Relaxed structures: Cu2CdSnSSe3

In Cu2CdSnSSe3, one Se atom in 12 (site 2 of 2) was replaced by Cl, I or Bi. All runs used one cell of 32 atoms, in which the atoms and the lattice relaxed.

Cl substituting for Se (site 2 of 2) in Cu2CdSnSSe3 (Cm), 1 in 12, spin-polarized, relaxed in r2SCAN:
32
Lattice="-0.0112 8.1653 0.0938 -8.1006 -4.0059 5.697 8.1636 -4.0286 5.6657" pbc="T T T"
Se 0.049 3.937 1.089
S -0.036 -0.111 1.254
Sn 2.125 4.305 2.664
Sn -1.981 0.03 2.788
Cd 2.012 0.193 2.781
Cd -1.975 4.122 2.751
Se -6.074 -2.079 4.389
Se -1.926 -2.004 4.365
Se 6.053 -2.011 4.364
Se -1.988 2.043 4.397
Se 6.102 2.03 4.39
Se -6.084 2.104 4.44
Se 2.049 2.266 4.374
Cl 2.051 -1.68 4.659
Cu -3.987 -2.049 5.644
Cu -4.024 1.879 5.712
Cu 4.046 2.029 5.683
Cu 8.132 2.119 5.741
Cu 0.045 2.318 5.706
Cu -0.069 -1.966 5.911
Cu 4.2 -1.788 5.897
Se 4.162 -4.008 6.838
S -4.03 -0.103 6.809
Se -3.986 -4.154 6.883
S -0.023 -3.979 6.916
Se 0.074 0.195 6.944
S 4.061 0.166 6.996
Cd -2.106 0.101 8.446
Sn -1.954 -3.985 8.476
Cd 2.042 -3.996 8.451
Sn 2.113 0.087 8.506
Cu 0.01 -6.264 11.325

Cl substituting for Se (site 2 of 2) in Cu2CdSnSSe3 (Cm), 1 in 12, spin-polarized, relaxed in PBEsol:
32
Lattice="-0.0158 8.089 0.0956 -8.0298 -3.962 5.6616 8.0923 -3.9939 5.6239" pbc="T T T"
Se 0.044 3.89 1.072
S -0.02 -0.122 1.227
Cd -1.952 4.088 2.731
Sn 2.121 4.331 2.656
Sn -1.964 0.032 2.774
Cd 1.996 0.211 2.75
Se 2.027 2.249 4.349
Se -6.026 -2.04 4.386
Se -1.912 -2.003 4.36
Se 5.994 -2.007 4.364
Se -1.98 2.046 4.392
Se 6.042 2.031 4.382
Se -6.039 2.071 4.44
Cl 2.025 -1.648 4.655
Cu -3.959 -2.049 5.608
Cu 4.004 2.011 5.645
Cu -3.996 1.854 5.682
Cu 8.053 2.083 5.704
Cu 0.042 2.297 5.664
Cu 4.121 -1.776 5.832
Cu -0.046 -1.944 5.852
S -3.98 -0.118 6.748
Se -3.962 -4.129 6.818
Se 4.108 -3.975 6.769
S 0.001 -3.939 6.848
Se 0.051 0.198 6.881
S 4.044 0.161 6.93
Cd 2.025 -3.958 8.394
Sn -1.929 -3.943 8.423
Cd -2.097 0.114 8.393
Sn 2.095 0.087 8.447
Cu 0.011 -6.211 11.255

I substituting for Se (site 2 of 2) in Cu2CdSnSSe3 (Cm), 1 in 12, relaxed in r2SCAN:
32
Lattice="-0.0036 8.2249 0.0462 -8.184 -4.0764 5.7405 8.2409 -4.0839 5.7106" pbc="T T T"
Se 0.017 4.045 1.07
S -0.082 -0.055 1.174
Cd 2.024 0.306 2.548
Sn 2.145 4.084 2.644
Sn -1.97 0.004 2.808
Cd -1.985 4.118 2.778
Se -6.135 -2.095 4.418
Se -1.99 -2.033 4.396
Se 6.151 -2.037 4.393
Se -1.993 2.03 4.415
Se 6.15 2.023 4.41
Se -6.139 2.103 4.443
Se 2.07 2.112 4.446
I 2.073 -1.842 4.541
Cu -4.051 -2.002 5.674
Cu -4.06 1.91 5.697
Cu 4.11 1.979 5.73
Cu 0.033 2.253 5.747
Cu -0.199 -2.052 6.017
Cu 4.371 -1.857 6.01
S -4.034 -0.054 6.829
Se -3.982 -4.154 6.851
Se 4.22 -4.093 6.931
S -0.047 -4.082 7.005
Se 0.059 0.127 7.016
S 4.12 0.115 7.066
Sn -2.006 -4.078 8.543
Cd 2.056 -4.07 8.504
Cd -2.132 0.033 8.514
Sn 2.137 0.044 8.557
Cu 0.03 -6.282 11.407
Cu 0.032 -1.926 11.448

I substituting for Se (site 2 of 2) in Cu2CdSnSSe3 (Cm), 1 in 12, relaxed in PBEsol:
32
Lattice="-0.0018 8.1543 0.025 -8.1235 -4.0579 5.7013 8.1811 -4.0615 5.6759" pbc="T T T"
Se 0 4.044 1.043
S -0.064 -0.032 1.144
Cd 2.009 0.265 2.535
Sn 2.126 3.97 2.613
Cd -1.984 4.075 2.748
Sn -1.955 0.002 2.787
Se -6.091 -2.061 4.408
Se -1.99 -2.034 4.388
Se 6.117 -2.038 4.383
Se -1.986 2.031 4.403
Se 6.109 2.025 4.398
Se -6.094 2.063 4.422
I 2.062 -1.894 4.482
Se 2.055 2.032 4.45
Cu -4.032 -1.969 5.647
Cu -4.036 1.912 5.651
Cu 4.091 1.941 5.69
Cu 0.024 2.199 5.702
Cu -0.174 -2.073 5.936
Cu 4.313 -1.877 5.934
Se -3.964 -4.106 6.782
S -3.988 -0.029 6.773
S -0.02 -4.071 6.935
Se 4.172 -4.081 6.864
Se 0.053 0.089 6.922
S 4.109 0.082 6.977
Cd 2.042 -4.054 8.443
Cd -2.097 0.011 8.443
Sn -1.981 -4.059 8.482
Sn 2.128 0.024 8.485
Cu 0.037 -6.23 11.339
Cu 0.036 -1.913 11.353

Bi substituting for Se (site 2 of 2) in Cu2CdSnSSe3 (Cm), 1 in 12, relaxed in r2SCAN:
32
Lattice="0.0188 8.2627 0.0072 -8.1256 -4.1452 5.7319 8.1687 -4.1073 5.7153" pbc="T T T"
S -0.075 -0.029 1.121
Se 0.101 4.081 1.109
Cd 2.019 0.051 2.62
Sn -1.921 -0.03 2.772
Cd -1.952 4.088 2.765
Sn 2.108 4.225 2.77
Se 2.067 2.129 4.293
Se -6.089 -2.119 4.386
Se -1.98 -2.058 4.385
Se 6.104 -2.06 4.371
Se -1.981 1.986 4.387
Se 6.122 2 4.38
Se -6.074 2.078 4.399
Bi 2.06 -1.911 4.623
Cu -4.036 -1.993 5.681
Cu -4.027 1.886 5.714
Cu 4.055 1.998 5.674
Cu 0.076 2.244 5.671
Cu -0.187 -2.125 5.978
Cu 4.334 -1.867 5.977
Se -3.947 -4.169 6.787
Se 4.198 -4.112 6.905
S -4.103 -0.065 6.891
Se 0.083 0.095 6.944
S -0.066 -4.152 6.991
S 4.09 0.126 7.012
Sn -2.025 -4.166 8.506
Cd 2.04 -4.117 8.466
Cd -2.111 -0.061 8.474
Sn 2.128 0.004 8.533
Cu 0.028 -6.33 11.406
Cu 0.042 -1.992 11.436

Bi substituting for Se (site 2 of 2) in Cu2CdSnSSe3 (Cm), 1 in 12, relaxed in PBEsol:
32
Lattice="0.0231 8.1699 0.0088 -8.0634 -4.1018 5.6991 8.1066 -4.0556 5.6895" pbc="T T T"
S -0.055 -0.031 1.102
Se 0.092 4.038 1.089
Cd 2 0.043 2.603
Sn -1.913 -0.04 2.757
Cd -1.932 4.033 2.755
Sn 2.095 4.185 2.757
Se 2.051 2.082 4.292
Se -6.043 -2.077 4.379
Se -1.981 -2.062 4.386
Se 6.074 -2.06 4.37
Se -6.027 2.031 4.395
Se -1.964 1.972 4.389
Se 6.075 1.996 4.384
Bi 2.055 -1.887 4.636
Cu 4.022 2 5.648
Cu 0.078 2.216 5.646
Cu -4.016 -1.978 5.654
Cu -3.997 1.862 5.678
Cu -0.197 -2.092 5.945
Cu 4.325 -1.816 5.949
Se -3.935 -4.132 6.738
Se 4.147 -4.039 6.838
S -4.055 -0.068 6.841
S -0.048 -4.096 6.928
Se 0.073 0.102 6.889
S 4.088 0.153 6.967
Cd 2.023 -4.067 8.411
Cd -2.092 -0.067 8.426
Sn -2.001 -4.126 8.463
Sn 2.12 0.007 8.49
Cu 0.037 -6.255 11.35
Cu 0.044 -1.967 11.37
